Relaxed structures: P2Se3

Sheets with different numbers of (010) layers were taken from layered P2Se3, stacked as in the bulk. Each sheet stands free in vacuum, and its atoms and in-plane lattice relaxed.

P2Se3 (P21/c), relaxed in PBE+D3(BJ) (GPAW):
{"group": "P2_1/c", "cell": {"a": 4.165, "b": 9.644, "c": 12.221, "beta": 109.39}, "sites": [["P", "4e", 0.0848, 0.174, 0.9898], ["P", "4e", 0.3476, 0.2016, 0.2659], ["Se", "4e", 0.1629, 0.622, 0.0948], ["Se", "4e", 0.2812, 0.0884, 0.8465], ["Se", "4e", 0.4667, 0.7024, 0.8772]]}

A sheet of P2Se3 (P21/c), 1 layer, relaxed in PBE+D3(BJ) (GPAW):
10
Lattice="4.3097 0.0205 0 -0.0545 11.4598 0 0 0 16.1059" pbc="T T F"
Se 2.442 4.638 6.659
Se 2.417 9.73 6.659
P 3.887 3.038 7.496
Se 0.387 7.175 7.534
P 3.848 11.344 7.495
Se 2.569 1.455 8.572
P 1.72 5.604 8.61
P 1.705 8.758 8.61
Se 0.29 3.99 9.447
Se 0.26 10.358 9.447

A sheet of P2Se3 (P21/c), 2 layers, relaxed in PBE+D3(BJ) (GPAW):
20
Lattice="4.2502 0.0086 0 -0.0849 11.4836 0 0 0 20.9455" pbc="T T F"
Se 2.391 9.713 6.546
Se 2.444 4.688 6.749
P 3.807 11.35 7.345
P 3.897 3.066 7.525
Se 0.398 7.164 7.578
Se 2.549 1.428 8.473
P 1.746 8.789 8.55
P 1.722 5.624 8.718
Se 0.273 10.395 9.316
Se 0.313 3.97 9.534
Se 3.853 7.522 11.412
Se 3.892 1.097 11.63
P 2.443 5.868 12.227
P 2.419 2.703 12.395
Se 1.616 10.065 12.472
Se 3.767 4.328 13.368
P 0.268 8.426 13.421
P 0.358 0.142 13.6
Se 1.721 6.804 14.196
Se 1.774 1.779 14.399

A sheet of P2Se3 (P21/c), 3 layers, relaxed in PBE+D3(BJ) (GPAW):
30
Lattice="4.2166 0.0059 0 -0.0911 11.4992 0 0 0 25.7851" pbc="T T F"
Se 2.339 9.743 6.53
Se 2.395 4.668 6.727
P 3.749 11.373 7.354
P 3.845 3.057 7.534
Se 0.364 7.17 7.539
Se 2.504 1.424 8.506
P 1.707 8.792 8.526
P 1.69 5.634 8.687
Se 0.24 10.395 9.314
Se 0.279 3.993 9.533
Se 3.826 7.547 11.343
Se 3.866 1.073 11.671
P 2.422 5.887 12.133
P 2.387 2.686 12.403
Se 1.598 10.088 12.485
Se 3.752 4.342 13.3
P 0.233 8.433 13.382
P 0.359 0.134 13.653
Se 1.712 6.82 14.114
Se 1.763 1.794 14.442
Se 2.342 9.745 16.253
Se 2.394 4.648 16.471
P 3.753 11.387 17.098
P 3.861 3.045 17.26
Se 0.35 7.171 17.279
Se 2.518 1.423 18.247
P 1.691 8.804 18.251
P 1.686 5.62 18.431
Se 0.241 10.415 19.058
Se 0.276 3.99 19.255
